Relaxed structures: SnSiGe2

In SnSiGe2, one Si atom in 8 (next to 1 Ge and 3 Si) was replaced by Mn, Ga or Sb. All runs used one cell of 32 atoms, in which the atoms and the lattice relaxed.

SnSiGe2 (P3m1), relaxed in PBEsol:
{"group": "P3m1", "cell": {"a": 4.074, "c": 13.705}, "sites": [["Ge", "1a", 0, 0, 0.4001], ["Ge", "1a", 0, 0, 0.5796], ["Ge", "1b", "1/3", "2/3", 0.6371], ["Ge", "1c", "2/3", "1/3", 0.3423], ["Si", "1a", 0, 0, 0.1172], ["Si", "1c", "2/3", "1/3", 0.1651], ["Sn", "1a", 0, 0, 0.9291], ["Sn", "1b", "1/3", "2/3", 0.8295]]}

Mn substituting for Si (next to 1 Ge and 3 Si) in SnSiGe2 (P3m1), 1 in 8, spin-polarized, relaxed in PBEsol:
{"group": "P3m1", "cell": {"a": 8.156, "c": 13.645}, "sites": [["Ge", "1a", 0, 0, 0.3246], ["Ge", "1b", "1/3", "2/3", 0.6314], ["Ge", "1c", "2/3", "1/3", 0.4004], ["Ge", "1c", "2/3", "1/3", 0.5809], ["Ge", "3d", 0.0015, 0.5007, 0.3436], ["Ge", "3d", 0.163, 0.326, 0.3977], ["Ge", "3d", 0.1652, 0.3304, 0.5779], ["Ge", "3d", 0.3329, 0.1664, 0.6383], ["Mn", "1a", 0, 0, 0.1438], ["Si", "1c", "2/3", "1/3", 0.1182], ["Si", "3d", 0.0029, 0.5015, 0.1653], ["Si", "3d", 0.1683, 0.3367, 0.125], ["Sn", "1b", "1/3", "2/3", 0.8246], ["Sn", "1c", "2/3", "1/3", 0.929], ["Sn", "3d", 0.1697, 0.3394, 0.936], ["Sn", "3d", 0.3276, 0.1638, 0.8318]]}

Ga substituting for Si (next to 1 Ge and 3 Si) in SnSiGe2 (P3m1), 1 in 8, relaxed in PBEsol:
{"group": "P3m1", "cell": {"a": 8.142, "c": 13.771}, "sites": [["Ga", "1a", 0, 0, 0.1626], ["Ge", "1a", 0, 0, 0.3415], ["Ge", "1b", "1/3", "2/3", 0.6348], ["Ge", "1c", "2/3", "1/3", 0.3995], ["Ge", "1c", "2/3", "1/3", 0.579], ["Ge", "3d", 0.0017, 0.5009, 0.3424], ["Ge", "3d", 0.1654, 0.3307, 0.4013], ["Ge", "3d", 0.1666, 0.3333, 0.5795], ["Ge", "3d", 0.3335, 0.1668, 0.6377], ["Si", "1c", "2/3", "1/3", 0.1178], ["Si", "3d", 0.0041, 0.5021, 0.1645], ["Si", "3d", 0.1677, 0.3354, 0.1176], ["Sn", "1b", "1/3", "2/3", 0.8243], ["Sn", "1c", "2/3", "1/3", 0.9297], ["Sn", "3d", 0.17, 0.34, 0.9305], ["Sn", "3d", 0.3306, 0.1653, 0.8301]]}

Sb substituting for Si (next to 1 Ge and 3 Si) in SnSiGe2 (P3m1), 1 in 8, relaxed in PBEsol:
{"group": "P3m1", "cell": {"a": 8.248, "c": 13.679}, "sites": [["Ge", "1a", 0, 0, 0.3548], ["Ge", "1b", "1/3", "2/3", 0.6342], ["Ge", "1c", "2/3", "1/3", 0.3998], ["Ge", "1c", "2/3", "1/3", 0.5803], ["Ge", "3d", 0.1664, 0.3328, 0.581], ["Ge", "3d", 0.1684, 0.3368, 0.4011], ["Ge", "3d", 0.3337, 0.1669, 0.6376], ["Ge", "3d", 0.5002, 0.0003, 0.3435], ["Sb", "1a", 0, 0, 0.1606], ["Si", "1c", "2/3", "1/3", 0.1174], ["Si", "3d", 0.1812, 0.3624, 0.113], ["Si", "3d", 0.5008, 0.0015, 0.1662], ["Sn", "1b", "1/3", "2/3", 0.8255], ["Sn", "1c", "2/3", "1/3", 0.9288], ["Sn", "3d", 0.169, 0.3381, 0.9253], ["Sn", "3d", 0.3342, 0.1671, 0.8317]]}
